Crystal record: GaAl2BN4 (Cm)

The starting structure is that of GaN (P6_3mc), with 1/2 of the Ga replaced by Al and 1/4 of the Ga replaced by B in one ordered arrangement.

Method
Structure relaxed by PBE in the program Quantum ESPRESSO. Also run on that structure: the hybrid HSE06@PBE (GPAW) and r2SCAN (VASP). Relaxed separately: the machine-learned potential PET-OMat-S.

Computing times, on virtual CPUs of a shared server
Method | k-points | One run
PBE (Quantum ESPRESSO) | 8×5×8 | 2.2 min on 6 CPUs
r2SCAN (VASP) | 8×5×8 | not given
HSE06@PBE (GPAW) | 5×3×5 | not given
PET-OMat-S | n/a | under 1 s on 1 CPU
One run is the wall time to compute the 8-atom cell from scratch, at fixed geometry with those k-points, plus any analysis of its bands, orbitals and charges, which differs between methods.

A machine-learned potential finds that this structure, once disturbed, distorts and gains at least 44 meV per atom.

Properties
Property | PBE | HSE06@PBE | PET-OMat-S | r2SCAN
Band gap (eV) | 3.12 | 4.39 | n/a | 3.54
Formation energy (eV/atom) | −0.888 | n/a | −0.945 | n/a
Volume per atom (Å³) | 9.70 | n/a | 9.69 | n/a

In PBE the gap is direct; the valence edge is mainly N p.

Stability
At 0 K, PET-OMat-S finds it unstable against strain.

Structure
The crystal is monoclinic (Cm). Its primitive cell in extended XYZ format, in Å:
8
Lattice="0 3.0295 0 -2.5208 0 4.6117 3.0691 -1.5148 4.5448" pbc="T T T"
B 2.141 1.515 6.132
N -0.084 1.515 1.131
N 1.831 0 2.883
N -1.02 0 3.175
N 0.728 1.515 5.354
Al -0.835 1.515 6.478
Al 0.598 0 4.237
Ga -2.071 1.515 3.81

Al has 4 N at 1.83 to 1.93 Å; Ga has 4 N at 1.89 to 2.00 Å; B has 4 N at 1.59 to 1.79 Å.